Relaxed structures: Pb3Sn2SeTe4

A uniaxial stress strained Pb3Sn2SeTe4 along [100]. Positive strain is tensile. The atoms and the rest of the lattice relaxed, so that the only stress is the imposed one.

Pb3Sn2SeTe4 (I4mm), relaxed in r2SCAN (our DFT code):
{"group": "I4mm", "cell": {"a": 4.532, "c": 32.28}, "sites": [["Pb", "2a", 0, 0, 0.0003], ["Pb", "2a", 0, 0, 0.3993], ["Pb", "2a", 0, 0, 0.7961], ["Se", "2a", 0, 0, 0.5057], ["Sn", "2a", 0, 0, 0.197], ["Sn", "2a", 0, 0, 0.5934], ["Te", "2a", 0, 0, 0.1026], ["Te", "2a", 0, 0, 0.3025], ["Te", "2a", 0, 0, 0.6995], ["Te", "2a", 0, 0, 0.9036]]}

Pb3Sn2SeTe4 (I4mm), relaxed in LDA (VASP):
{"group": "I4mm", "cell": {"a": 4.432, "c": 31.311}, "sites": [["Pb", "2a", 0, 0, 0.0007], ["Pb", "2a", 0, 0, 0.4046], ["Pb", "2a", 0, 0, 0.7981], ["Se", "2a", 0, 0, 0.5019], ["Sn", "2a", 0, 0, 0.2007], ["Sn", "2a", 0, 0, 0.5957], ["Te", "2a", 0, 0, 0.1011], ["Te", "2a", 0, 0, 0.3006], ["Te", "2a", 0, 0, 0.6969], ["Te", "2a", 0, 0, 0.8998]]}

Pb3Sn2SeTe4 (I4mm), relaxed in r2SCAN+rVV10 (our DFT code):
{"group": "I4mm", "cell": {"a": 4.502, "c": 31.863}, "sites": [["Pb", "2a", 0, 0, 0.0005], ["Pb", "2a", 0, 0, 0.4016], ["Pb", "2a", 0, 0, 0.7971], ["Se", "2a", 0, 0, 0.5038], ["Sn", "2a", 0, 0, 0.1987], ["Sn", "2a", 0, 0, 0.5945], ["Te", "2a", 0, 0, 0.102], ["Te", "2a", 0, 0, 0.3017], ["Te", "2a", 0, 0, 0.6983], ["Te", "2a", 0, 0, 0.9019]]}

Pb3Sn2SeTe4 (I4mm), relaxed in HSE06 (our DFT code):
{"group": "I4mm", "cell": {"a": 4.522, "c": 32.154}, "sites": [["Pb", "2a", 0, 0, 0.0003], ["Pb", "2a", 0, 0, 0.3995], ["Pb", "2a", 0, 0, 0.7963], ["Se", "2a", 0, 0, 0.5054], ["Sn", "2a", 0, 0, 0.1974], ["Sn", "2a", 0, 0, 0.5936], ["Te", "2a", 0, 0, 0.1026], ["Te", "2a", 0, 0, 0.3024], ["Te", "2a", 0, 0, 0.6993], ["Te", "2a", 0, 0, 0.9032]]}

Pb3Sn2SeTe4 (I4mm), -1.2% uniaxial strain along [100], relaxed in PBEsol (our DFT code):
{"group": "Imm2", "cell": {"a": 4.415, "b": 4.505, "c": 31.579}, "sites": [["Pb", "2a", 0, 0, 0.0007], ["Pb", "2a", 0, 0, 0.4042], ["Pb", "2a", 0, 0, 0.7979], ["Se", "2a", 0, 0, 0.5021], ["Sn", "2a", 0, 0, 0.2005], ["Sn", "2a", 0, 0, 0.5958], ["Te", "2a", 0, 0, 0.1013], ["Te", "2a", 0, 0, 0.3006], ["Te", "2a", 0, 0, 0.6969], ["Te", "2a", 0, 0, 0.9]]}

Pb3Sn2SeTe4 (I4mm), -1.2% uniaxial strain along [100], relaxed in r2SCAN+rVV10 (our DFT code):
{"group": "Imm2", "cell": {"a": 4.448, "b": 4.535, "c": 31.867}, "sites": [["Pb", "2a", 0, 0, 0.0005], ["Pb", "2a", 0, 0, 0.4016], ["Pb", "2a", 0, 0, 0.7971], ["Se", "2a", 0, 0, 0.5037], ["Sn", "2a", 0, 0, 0.1988], ["Sn", "2a", 0, 0, 0.5945], ["Te", "2a", 0, 0, 0.1021], ["Te", "2a", 0, 0, 0.3017], ["Te", "2a", 0, 0, 0.6982], ["Te", "2a", 0, 0, 0.9018]]}

Pb3Sn2SeTe4 (I4mm), -1.2% uniaxial strain along [100], relaxed in HSE06 (our DFT code):
{"group": "Imm2", "cell": {"a": 4.468, "b": 4.553, "c": 32.171}, "sites": [["Pb", "2a", 0, 0, 0.0003], ["Pb", "2a", 0, 0, 0.3994], ["Pb", "2a", 0, 0, 0.7962], ["Se", "2a", 0, 0, 0.5055], ["Sn", "2a", 0, 0, 0.1973], ["Sn", "2a", 0, 0, 0.5937], ["Te", "2a", 0, 0, 0.1027], ["Te", "2a", 0, 0, 0.3024], ["Te", "2a", 0, 0, 0.6993], ["Te", "2a", 0, 0, 0.9032]]}

Pb3Sn2SeTe4 (I4mm), -1.2% uniaxial strain along [100], relaxed in LDA (CP2K):
{"group": "Imm2", "cell": {"a": 4.367, "b": 4.454, "c": 31.244}, "sites": [["Pb", "2a", 0, 0, 0.0001], ["Pb", "2a", 0, 0, 0.4033], ["Pb", "2a", 0, 0, 0.7977], ["Se", "2a", 0, 0, 0.5023], ["Sn", "2a", 0, 0, 0.2001], ["Sn", "2a", 0, 0, 0.5945], ["Te", "2a", 0, 0, 0.1014], ["Te", "2a", 0, 0, 0.3016], ["Te", "2a", 0, 0, 0.6981], ["Te", "2a", 0, 0, 0.9009]]}

Pb3Sn2SeTe4 (I4mm), +1.2% uniaxial strain along [100], relaxed in r2SCAN (our DFT code):
{"group": "Imm2", "cell": {"a": 4.502, "b": 4.586, "c": 32.27}, "sites": [["Pb", "2b", 0, 0.5, 0.2038], ["Pb", "2b", 0, 0.5, 0.6007], ["Pb", "2b", 0, 0.5, 0.9997], ["Se", "2b", 0, 0.5, 0.4943], ["Sn", "2b", 0, 0.5, 0.4067], ["Sn", "2b", 0, 0.5, 0.803], ["Te", "2b", 0, 0.5, 0.0964], ["Te", "2b", 0, 0.5, 0.3005], ["Te", "2b", 0, 0.5, 0.6974], ["Te", "2b", 0, 0.5, 0.8974]]}

Pb3Sn2SeTe4 (I4mm), +1.2% uniaxial strain along [100], relaxed in PBEsol (our DFT code):
{"group": "Imm2", "cell": {"a": 4.434, "b": 4.522, "c": 31.568}, "sites": [["Pb", "2b", 0, 0.5, 0.2021], ["Pb", "2b", 0, 0.5, 0.5959], ["Pb", "2b", 0, 0.5, 0.9992], ["Se", "2b", 0, 0.5, 0.4979], ["Sn", "2b", 0, 0.5, 0.4042], ["Sn", "2b", 0, 0.5, 0.7996], ["Te", "2b", 0, 0.5, 0.0999], ["Te", "2b", 0, 0.5, 0.303], ["Te", "2b", 0, 0.5, 0.6994], ["Te", "2b", 0, 0.5, 0.8987]]}

Pb3Sn2SeTe4 (I4mm), +1.2% uniaxial strain along [100], relaxed in r2SCAN+rVV10 (our DFT code):
{"group": "Imm2", "cell": {"a": 4.47, "b": 4.556, "c": 31.852}, "sites": [["Pb", "2b", 0, 0.5, 0.2028], ["Pb", "2b", 0, 0.5, 0.5984], ["Pb", "2b", 0, 0.5, 0.9995], ["Se", "2b", 0, 0.5, 0.4962], ["Sn", "2b", 0, 0.5, 0.4055], ["Sn", "2b", 0, 0.5, 0.8013], ["Te", "2b", 0, 0.5, 0.0982], ["Te", "2b", 0, 0.5, 0.3017], ["Te", "2b", 0, 0.5, 0.6983], ["Te", "2b", 0, 0.5, 0.898]]}

Pb3Sn2SeTe4 (I4mm), +1.2% uniaxial strain along [100], relaxed in HSE06 (our DFT code):
{"group": "Imm2", "cell": {"a": 4.492, "b": 4.577, "c": 32.147}, "sites": [["Pb", "2b", 0, 0.5, 0.2037], ["Pb", "2b", 0, 0.5, 0.6005], ["Pb", "2b", 0, 0.5, 0.9997], ["Se", "2b", 0, 0.5, 0.4946], ["Sn", "2b", 0, 0.5, 0.4064], ["Sn", "2b", 0, 0.5, 0.8027], ["Te", "2b", 0, 0.5, 0.0968], ["Te", "2b", 0, 0.5, 0.3006], ["Te", "2b", 0, 0.5, 0.6976], ["Te", "2b", 0, 0.5, 0.8974]]}

Pb3Sn2SeTe4 (I4mm), +1.2% uniaxial strain along [100], relaxed in LDA (CP2K):
{"group": "Imm2", "cell": {"a": 4.386, "b": 4.473, "c": 31.246}, "sites": [["Pb", "2b", 0, 0.5, 0], ["Pb", "2b", 0, 0.5, 0.2024], ["Pb", "2b", 0, 0.5, 0.5973], ["Se", "2b", 0, 0.5, 0.4975], ["Sn", "2b", 0, 0.5, 0.4057], ["Sn", "2b", 0, 0.5, 0.8003], ["Te", "2b", 0, 0.5, 0.0987], ["Te", "2b", 0, 0.5, 0.3016], ["Te", "2b", 0, 0.5, 0.6981], ["Te", "2b", 0, 0.5, 0.8984]]}

Pb3Sn2SeTe4 (I4mm), +2.4% uniaxial strain along [100], relaxed in r2SCAN (our DFT code):
{"group": "Imm2", "cell": {"a": 4.472, "b": 4.64, "c": 32.253}, "sites": [["Pb", "2a", 0, 0, 0.2038], ["Pb", "2a", 0, 0, 0.6007], ["Pb", "2a", 0, 0, 0.9998], ["Se", "2a", 0, 0, 0.4944], ["Sn", "2a", 0, 0, 0.4067], ["Sn", "2a", 0, 0, 0.803], ["Te", "2a", 0, 0, 0.0964], ["Te", "2a", 0, 0, 0.3004], ["Te", "2a", 0, 0, 0.6974], ["Te", "2a", 0, 0, 0.8974]]}

Pb3Sn2SeTe4 (I4mm), +2.4% uniaxial strain along [100], relaxed in PBEsol (our DFT code):
{"group": "Imm2", "cell": {"a": 4.395, "b": 4.576, "c": 31.561}, "sites": [["Pb", "2a", 0, 0, 0.2022], ["Pb", "2a", 0, 0, 0.5958], ["Pb", "2a", 0, 0, 0.9993], ["Se", "2a", 0, 0, 0.4979], ["Sn", "2a", 0, 0, 0.4045], ["Sn", "2a", 0, 0, 0.7995], ["Te", "2a", 0, 0, 0.0999], ["Te", "2a", 0, 0, 0.303], ["Te", "2a", 0, 0, 0.6993], ["Te", "2a", 0, 0, 0.8986]]}

Pb3Sn2SeTe4 (I4mm), +2.4% uniaxial strain along [100], relaxed in LDA (VASP):
{"group": "Imm2", "cell": {"a": 4.356, "b": 4.538, "c": 31.305}, "sites": [["Pb", "2a", 0, 0, 0.2021], ["Pb", "2a", 0, 0, 0.5958], ["Pb", "2a", 0, 0, 0.9994], ["Se", "2a", 0, 0, 0.4979], ["Sn", "2a", 0, 0, 0.4046], ["Sn", "2a", 0, 0, 0.7995], ["Te", "2a", 0, 0, 0.0999], ["Te", "2a", 0, 0, 0.303], ["Te", "2a", 0, 0, 0.6991], ["Te", "2a", 0, 0, 0.8987]]}

Pb3Sn2SeTe4 (I4mm), +2.4% uniaxial strain along [100], relaxed in r2SCAN+rVV10 (our DFT code):
{"group": "Imm2", "cell": {"a": 4.439, "b": 4.61, "c": 31.844}, "sites": [["Pb", "2a", 0, 0, 0.2028], ["Pb", "2a", 0, 0, 0.5984], ["Pb", "2a", 0, 0, 0.9995], ["Se", "2a", 0, 0, 0.4962], ["Sn", "2a", 0, 0, 0.4056], ["Sn", "2a", 0, 0, 0.8013], ["Te", "2a", 0, 0, 0.0982], ["Te", "2a", 0, 0, 0.3017], ["Te", "2a", 0, 0, 0.6983], ["Te", "2a", 0, 0, 0.898]]}

Pb3Sn2SeTe4 (I4mm), +2.4% uniaxial strain along [100], relaxed in HSE06 (our DFT code):
{"group": "Imm2", "cell": {"a": 4.463, "b": 4.631, "c": 32.137}, "sites": [["Pb", "2b", 0, 0.5, 0.2037], ["Pb", "2b", 0, 0.5, 0.6005], ["Pb", "2b", 0, 0.5, 0.9997], ["Se", "2b", 0, 0.5, 0.4946], ["Sn", "2b", 0, 0.5, 0.4065], ["Sn", "2b", 0, 0.5, 0.8027], ["Te", "2b", 0, 0.5, 0.0968], ["Te", "2b", 0, 0.5, 0.3006], ["Te", "2b", 0, 0.5, 0.6976], ["Te", "2b", 0, 0.5, 0.8974]]}

Pb3Sn2SeTe4 (I4mm), +2.4% uniaxial strain along [100], other dimensions held, relaxed in r2SCAN (our DFT code):
{"group": "Imm2", "cell": {"a": 4.532, "b": 4.64, "c": 32.275}, "sites": [["Pb", "2b", 0, 0.5, 0.2038], ["Pb", "2b", 0, 0.5, 0.6009], ["Pb", "2b", 0, 0.5, 0.9998], ["Se", "2b", 0, 0.5, 0.4942], ["Sn", "2b", 0, 0.5, 0.4068], ["Sn", "2b", 0, 0.5, 0.8032], ["Te", "2b", 0, 0.5, 0.0963], ["Te", "2b", 0, 0.5, 0.3003], ["Te", "2b", 0, 0.5, 0.6973], ["Te", "2b", 0, 0.5, 0.8974]]}

Pb3Sn2SeTe4 (I4mm), +2.4% uniaxial strain along [100], other dimensions held, relaxed in PBEsol (our DFT code):
{"group": "Imm2", "cell": {"a": 4.468, "b": 4.576, "c": 31.579}, "sites": [["Pb", "2a", 0, 0, 0.202], ["Pb", "2a", 0, 0, 0.5961], ["Pb", "2a", 0, 0, 0.9993], ["Se", "2a", 0, 0, 0.4979], ["Sn", "2a", 0, 0, 0.4044], ["Sn", "2a", 0, 0, 0.7998], ["Te", "2a", 0, 0, 0.0996], ["Te", "2a", 0, 0, 0.3028], ["Te", "2a", 0, 0, 0.6994], ["Te", "2a", 0, 0, 0.8987]]}

Pb3Sn2SeTe4 (I4mm), +2.4% uniaxial strain along [100], other dimensions held, relaxed in r2SCAN+rVV10 (our DFT code):
{"group": "Imm2", "cell": {"a": 4.502, "b": 4.61, "c": 31.863}, "sites": [["Pb", "2b", 0, 0.5, 0.2029], ["Pb", "2b", 0, 0.5, 0.5988], ["Pb", "2b", 0, 0.5, 0.9996], ["Se", "2b", 0, 0.5, 0.496], ["Sn", "2b", 0, 0.5, 0.4059], ["Sn", "2b", 0, 0.5, 0.8016], ["Te", "2b", 0, 0.5, 0.0979], ["Te", "2b", 0, 0.5, 0.3014], ["Te", "2b", 0, 0.5, 0.6981], ["Te", "2b", 0, 0.5, 0.8979]]}

Pb3Sn2SeTe4 (I4mm), +2.4% uniaxial strain along [100], other dimensions held, relaxed in HSE06 (our DFT code):
{"group": "Imm2", "cell": {"a": 4.523, "b": 4.631, "c": 32.162}, "sites": [["Pb", "2b", 0, 0.5, 0.2037], ["Pb", "2b", 0, 0.5, 0.6007], ["Pb", "2b", 0, 0.5, 0.9997], ["Se", "2b", 0, 0.5, 0.4943], ["Sn", "2b", 0, 0.5, 0.4066], ["Sn", "2b", 0, 0.5, 0.8029], ["Te", "2b", 0, 0.5, 0.0966], ["Te", "2b", 0, 0.5, 0.3004], ["Te", "2b", 0, 0.5, 0.6975], ["Te", "2b", 0, 0.5, 0.8974]]}

Pb3Sn2SeTe4 (I4mm), +2.4% uniaxial strain along [100], other dimensions held, relaxed in LDA (CP2K):
{"group": "Imm2", "cell": {"a": 4.42, "b": 4.526, "c": 31.266}, "sites": [["Pb", "2b", 0, 0.5, 0.0002], ["Pb", "2b", 0, 0.5, 0.2026], ["Pb", "2b", 0, 0.5, 0.598], ["Se", "2b", 0, 0.5, 0.497], ["Sn", "2b", 0, 0.5, 0.4061], ["Sn", "2b", 0, 0.5, 0.8008], ["Te", "2b", 0, 0.5, 0.0982], ["Te", "2b", 0, 0.5, 0.3011], ["Te", "2b", 0, 0.5, 0.6978], ["Te", "2b", 0, 0.5, 0.8981]]}
